Relaxed structures: Ba2SiS4

One point defect at a time was put into Ba2SiS4: Si vacancy; S vacancy (site 1 of 3); Li interstitial. The perfect cell has 28 atoms. Its lattice was held, and the atoms relaxed.

Ba2SiS4 (P21/m), relaxed in r2SCAN+D3(BJ)-ATM (our DFT code):
{"group": "P2_1/m", "cell": {"a": 6.622, "b": 6.737, "c": 8.889, "beta": 109.12}, "sites": [["Ba", "2e", 0.2072, 0.25, 0.0385], ["Ba", "2e", 0.3, 0.25, 0.581], ["S", "2e", 0.3497, 0.75, 0.0367], ["S", "2e", 0.4104, 0.75, 0.6479], ["S", "4f", 0.0044, 0.0001, 0.277], ["Si", "2e", 0.199, 0.75, 0.7838]]}

A neutral Si vacancy in Ba2SiS4 (P21/m), 28-atom cell, relaxed in r2SCAN (our DFT code):
27
Lattice="-3.854 0 -8.4242 6.6755 6.7775 -0.0519 6.6755 -6.7775 -0.0519" pbc="T T T"
Ba 4.283 1.741 -8.298
S -1.548 -1.735 -8.149
S 5.118 -1.666 -8.132
Ba 4.235 -5.103 -7.896
S 1.493 1.067 -7.079
Si 7.518 1.668 -6.66
S 2.133 2.842 -6.231
S 1.937 -3.346 -6.103
S 8.684 -0.045 -6.142
S 5.708 1.627 -5.564
S 5.51 -5.099 -5.159
Ba 6.341 -2.115 -4.907
Ba -0.463 -1.347 -4.859
Ba 9.716 1.697 -3.639
Ba 3.376 1.696 -3.415
S 3.739 -1.678 -3.034
S 3.76 4.997 -2.948
S 7.403 -0.127 -2.363
S 7.372 3.493 -2.402
S 7.565 -3.489 -2.266
S 0.872 0.068 -2.291
Si 1.964 -1.669 -1.85
Si 8.652 -1.741 -1.825
S 4.514 1.599 -0.46
Ba 5.436 -1.869 -0.445
S 11.234 1.653 -0.382
Ba 5.455 5.145 -0.347

A neutral Si vacancy in Ba2SiS4 (P21/m), 28-atom cell, relaxed in PBEsol (our DFT code):
27
Lattice="-3.7701 0 -8.298 6.5606 6.6525 -0.065 6.5606 -6.6525 -0.065" pbc="T T T"
Ba 4.225 1.704 -8.186
S -1.508 -1.714 -7.999
S 5.037 -1.624 -8.003
Ba 4.18 -5.005 -7.795
S 1.466 1.033 -6.98
Si 7.418 1.627 -6.569
S 8.601 -0.078 -6.054
S 2.113 2.809 -6.146
S 1.952 -3.261 -5.999
S 5.61 1.571 -5.468
S 5.464 -4.994 -5.094
Ba 6.244 -2.037 -4.859
Ba -0.444 -1.338 -4.797
Ba 9.585 1.67 -3.59
Ba 3.303 1.663 -3.373
S 3.696 -1.641 -3.02
S 3.715 4.899 -2.94
S 7.248 -0.085 -2.366
S 7.218 3.394 -2.402
S 7.398 -3.447 -2.264
S 0.82 0.092 -2.261
Si 8.494 -1.701 -1.826
Si 1.924 -1.643 -1.829
S 4.434 1.569 -0.501
Ba 5.347 -1.82 -0.444
S 11.061 1.617 -0.421
Ba 5.364 5.039 -0.353

A neutral Si vacancy in Ba2SiS4 (P21/m), 28-atom cell, relaxed in BEEF-vdW (VASP):
27
Lattice="-3.9151 0 -8.4871 6.7449 6.8257 -0.0356 6.7449 -6.8257 -0.0356" pbc="T T T"
Ba 4.322 1.751 -8.329
S -1.579 -1.744 -8.21
S 5.158 -1.676 -8.167
Ba 4.272 -5.143 -7.92
S 1.493 1.084 -7.136
Si 7.572 1.692 -6.694
S 2.15 2.855 -6.268
S 1.938 -3.365 -6.157
S 8.739 -0.033 -6.175
S 5.757 1.666 -5.589
S 5.537 -5.149 -5.167
Ba 6.411 -2.172 -4.907
Ba -0.47 -1.352 -4.869
Ba 9.779 1.708 -3.668
Ba 3.398 1.703 -3.433
S 3.765 -1.681 -3.054
S 3.79 5.018 -2.954
S 7.454 3.523 -2.381
S 7.485 -0.142 -2.346
S 0.884 0.061 -2.303
S 7.651 -3.514 -2.246
Si 1.986 -1.68 -1.853
Si 8.745 -1.757 -1.803
Ba 5.476 -1.901 -0.456
S 4.543 1.637 -0.442
S 11.343 1.671 -0.362
Ba 5.501 5.194 -0.346

A neutral Si vacancy in Ba2SiS4 (P21/m), 28-atom cell, relaxed in r2SCAN+D3(BJ)-ATM (our DFT code):
27
Lattice="-3.7995 0 -8.3594 6.6219 6.7371 -0.0701 6.6219 -6.7371 -0.0701" pbc="T T T"
Ba 4.264 1.73 -8.264
S -1.521 -1.733 -8.086
S 5.09 -1.653 -8.091
Ba 4.217 -5.068 -7.865
S 1.516 1.056 -6.999
Si 7.488 1.65 -6.627
S 2.141 2.848 -6.18
S 1.949 -3.32 -6.052
S 8.661 -0.056 -6.113
S 5.68 1.59 -5.535
S 5.495 -5.056 -5.147
Ba 6.287 -2.067 -4.915
Ba -0.46 -1.344 -4.853
Ba 9.684 1.689 -3.611
Ba 3.361 1.685 -3.398
S 3.714 -1.666 -3.033
S 3.738 4.97 -2.949
S 7.335 -0.111 -2.389
S 7.299 3.46 -2.429
S 7.488 -3.47 -2.289
S 0.85 0.073 -2.287
Si 1.94 -1.663 -1.853
Si 8.576 -1.726 -1.851
S 4.495 1.562 -0.458
Ba 5.399 -1.846 -0.447
S 11.153 1.638 -0.415
Ba 5.418 5.104 -0.353

A neutral S vacancy (site 1 of 3) in Ba2SiS4 (P21/m), 28-atom cell, relaxed in r2SCAN (our DFT code):
27
Lattice="-3.854 0 -8.4242 6.6755 6.7775 -0.0519 6.6755 -6.7775 -0.0519" pbc="T T T"
Ba 4.224 -5.083 -8.182
S 5.063 -1.724 -8.188
S -1.612 -1.665 -8.136
Ba 3.981 1.694 -8.072
Si 0.577 1.694 -6.655
Si 7.614 1.694 -6.718
S 2.146 -3.416 -6.154
S 8.821 0.027 -6.206
S 1.923 0.036 -6.137
S 1.923 3.352 -6.137
S 5.832 1.694 -5.528
Ba -0.265 -1.808 -4.884
Ba 6.411 -1.58 -4.936
Ba 3.144 1.694 -3.623
Ba 9.802 1.694 -3.56
S 3.743 -1.718 -3.011
S 3.743 5.107 -3.011
S 7.439 -3.376 -2.392
S 7.467 -0.001 -2.355
S 7.467 3.39 -2.355
S 0.763 -0.013 -2.34
Si 8.642 -1.701 -1.886
Si 1.966 -1.687 -1.834
S 4.501 1.694 -0.475
Ba 5.399 -1.658 -0.364
S 11.096 1.694 -0.386
Ba 5.399 5.047 -0.364

A neutral S vacancy (site 1 of 3) in Ba2SiS4 (P21/m), 28-atom cell, relaxed in PBEsol (our DFT code):
27
Lattice="-3.7701 0 -8.298 6.5606 6.6525 -0.065 6.5606 -6.6525 -0.065" pbc="T T T"
Ba 4.16 -4.989 -8.077
S 4.983 -1.697 -8.055
S -1.578 -1.629 -7.99
Ba 3.928 1.663 -7.958
Si 0.579 1.663 -6.552
Si 7.511 1.663 -6.632
S 2.16 -3.321 -6.056
S 8.721 -0.005 -6.121
S 1.936 0.012 -6.041
S 1.936 3.314 -6.041
S 5.734 1.663 -5.434
Ba 6.306 -1.552 -4.89
Ba -0.254 -1.774 -4.825
Ba 3.105 1.663 -3.567
Ba 9.647 1.663 -3.524
S 3.697 -1.687 -3.004
S 3.697 5.013 -3.004
S 7.279 -3.345 -2.388
S 0.719 0.018 -2.323
S 7.308 0.03 -2.347
S 7.308 3.297 -2.347
Si 8.487 -1.671 -1.884
Si 1.926 -1.655 -1.819
S 4.432 1.663 -0.498
Ba 5.306 -1.629 -0.374
S 10.912 1.663 -0.43
Ba 5.306 4.955 -0.374

A neutral S vacancy (site 1 of 3) in Ba2SiS4 (P21/m), 28-atom cell, relaxed in BEEF-vdW (VASP):
27
Lattice="-3.9151 0 -8.4871 6.7449 6.8257 -0.0356 6.7449 -6.8257 -0.0356" pbc="T T T"
Ba 4.265 -5.119 -8.222
S -1.644 -1.674 -8.191
S 5.101 -1.739 -8.226
Ba 4.005 1.706 -8.102
Si 7.668 1.706 -6.754
Si 0.547 1.706 -6.703
S 2.144 -3.449 -6.203
S 1.91 0.044 -6.183
S 8.888 0.036 -6.239
S 1.91 3.369 -6.183
S 5.881 1.706 -5.547
Ba -0.249 -1.834 -4.894
Ba 6.495 -1.579 -4.93
Ba 3.142 1.706 -3.655
Ba 9.877 1.706 -3.574
S 3.774 -1.736 -3.022
S 3.774 5.149 -3.022
S 7.522 -3.39 -2.378
S 0.777 -0.022 -2.342
S 7.553 -0.006 -2.337
S 7.553 3.419 -2.337
Si 8.738 -1.713 -1.866
Si 1.993 -1.7 -1.831
S 4.546 1.706 -0.475
Ba 5.441 -1.666 -0.36
S 11.196 1.706 -0.361
Ba 5.441 5.078 -0.36

A neutral S vacancy (site 1 of 3) in Ba2SiS4 (P21/m), 28-atom cell, relaxed in r2SCAN+D3(BJ)-ATM (our DFT code):
27
Lattice="-3.7995 0 -8.3594 6.6219 6.7371 -0.0701 6.6219 -6.7371 -0.0701" pbc="T T T"
Ba 4.203 -5.053 -8.137
S -1.583 -1.659 -8.075
S 5.039 -1.71 -8.145
Ba 3.97 1.684 -8.037
Si 7.585 1.684 -6.682
Si 0.598 1.684 -6.598
S 8.787 0.017 -6.173
S 2.165 -3.385 -6.103
S 1.941 0.029 -6.088
S 1.941 3.34 -6.088
S 5.801 1.684 -5.502
Ba -0.279 -1.788 -4.877
Ba 6.342 -1.581 -4.947
Ba 3.153 1.684 -3.586
Ba 9.772 1.684 -3.549
S 3.721 -1.7 -3.009
S 3.721 5.068 -3.009
S 7.364 -3.366 -2.409
S 7.4 0.009 -2.38
S 7.4 3.36 -2.38
S 0.742 -0.003 -2.339
Si 8.565 -1.692 -1.91
Si 1.943 -1.677 -1.839
S 4.464 1.684 -0.484
Ba 5.363 -1.649 -0.373
S 11.017 1.684 -0.417
Ba 5.363 5.017 -0.373

A neutral Li interstitial in Ba2SiS4 (P21/m), 28-atom cell, relaxed in BEEF-vdW (VASP):
29
Lattice="-3.9151 0 -8.4871 6.7449 6.8257 -0.0356 6.7449 -6.8257 -0.0356" pbc="T T T"
S -1.615 -1.765 -8.158
S 5.129 -1.648 -8.194
Ba 4.06 1.706 -8.205
Ba 4.407 -5.119 -7.967
Si 7.58 1.706 -6.913
Si 0.783 1.706 -6.777
S 2.007 -3.423 -6.358
S 8.752 0.01 -6.394
S 2.003 0.03 -6.21
S 2.003 3.383 -6.21
S 5.845 1.706 -5.653
S 5.672 -5.119 -4.986
Ba 6.404 -1.807 -4.927
Ba -0.341 -1.606 -4.892
Ba 9.567 1.706 -3.835
Ba 3.207 1.706 -3.638
S 3.722 -1.753 -3.033
S 3.722 5.166 -3.033
Li 6.026 -5.119 -2.558
S 7.44 -0.074 -2.354
S 7.44 3.487 -2.354
S 7.626 -3.426 -2.258
S 0.881 0.014 -2.222
Si 1.997 -1.747 -1.787
Si 8.742 -1.666 -1.822
S 11.137 1.706 -0.565
S 4.629 1.706 -0.534
Ba 5.42 -1.668 -0.403
Ba 5.42 5.081 -0.403
